Relaxed structures: Co5GaAl4

Films of Co5GaAl4 were cut with (110) or (101) faces. Each has the bulk's composition, and bare surfaces. Indices refer to the conventional cell of the ordered crystal (P4/mmm). On the cubic axes of the simpler crystal in which Al and Ga aren't told apart, (110) is of the type {110} and (101) is of the type {510}. The in-plane lattice was held at the bulk's, and all atoms relaxed.

Co5GaAl4 (P4/mmm), relaxed in PBEsol:
{"group": "P4/mmm", "cell": {"a": 2.828, "c": 14.113}, "sites": [["Al", "2h", 0.5, 0.5, 0.0998], ["Al", "2h", 0.5, 0.5, 0.2993], ["Co", "1a", 0, 0, 0], ["Co", "2g", 0, 0, 0.1998], ["Co", "2g", 0, 0, 0.4], ["Ga", "1d", 0.5, 0.5, 0.5]]}

The (110) surface of Co5GaAl4 (P4/mmm), 8.0 Å film, relaxed in PBEsol:
40
Lattice="14.1111 0 0 0 3.9992 0 0 0 18.9983" pbc="T T F"
Ga 7.056 0 6.27
Al 1.419 0 6.412
Al 4.251 0 6.404
Al 9.86 0 6.404
Al 12.692 0 6.412
Co 0 2 6.593
Co 2.832 2 6.59
Co 5.676 2 6.597
Co 8.435 2 6.597
Co 11.279 2 6.59
Co 0 0 8.506
Co 2.825 0 8.505
Co 5.651 0 8.499
Co 8.461 0 8.499
Co 11.286 0 8.505
Al 1.415 2 8.508
Al 4.235 2 8.508
Ga 7.056 2 8.515
Al 9.876 2 8.508
Al 12.696 2 8.508
Al 1.415 0 10.49
Al 4.235 0 10.49
Ga 7.056 0 10.483
Al 9.876 0 10.49
Al 12.696 0 10.49
Co 0 2 10.493
Co 2.825 2 10.494
Co 5.651 2 10.499
Co 8.461 2 10.499
Co 11.286 2 10.494
Co 0 0 12.405
Co 2.832 0 12.409
Co 5.676 0 12.402
Co 8.435 0 12.402
Co 11.279 0 12.409
Al 1.419 2 12.587
Al 4.251 2 12.594
Al 9.86 2 12.594
Al 12.692 2 12.587
Ga 7.056 2 12.729

The (101) surface of Co5GaAl4 (P4/mmm), 11.1 Å film, spin-polarized, relaxed in PBEsol:
40
Lattice="14.3917 0 0 0 2.8279 0 0 0 23.5365" pbc="T T F"
Co 8.608 0 6.542
Al 0.941 1.414 6.568
Co 11 0 7.046
Al 3.899 1.414 7.102
Ga 6.792 1.414 7.371
Co 13.798 0 7.623
Co 2.25 0 8.061
Al 9.451 1.414 8.256
Co 5.094 0 8.591
Al 12.148 1.414 8.677
Al 0.53 1.414 9.238
Co 7.742 0 9.288
Al 3.357 1.414 9.778
Co 10.522 0 9.91
Ga 6.1 1.414 10.344
Co 13.264 0 10.377
Co 1.677 0 10.869
Al 8.845 1.414 10.976
Co 4.451 0 11.46
Al 11.621 1.414 11.531
Al 14.386 1.414 12.006
Co 7.164 0 12.076
Al 2.77 1.414 12.56
Co 9.938 0 12.667
Co 12.743 0 13.159
Ga 5.515 1.414 13.192
Co 1.093 0 13.626
Al 8.258 1.414 13.759
Co 3.873 0 14.248
Al 11.085 1.414 14.299
Co 6.522 0 14.946
Al 13.859 1.414 14.86
Al 2.165 1.414 15.281
Co 9.365 0 15.476
Co 12.209 0 15.913
Ga 4.823 1.414 16.166
Al 7.716 1.414 16.434
Co 0.615 0 16.49
Co 3.007 0 16.994
Al 10.674 1.414 16.969
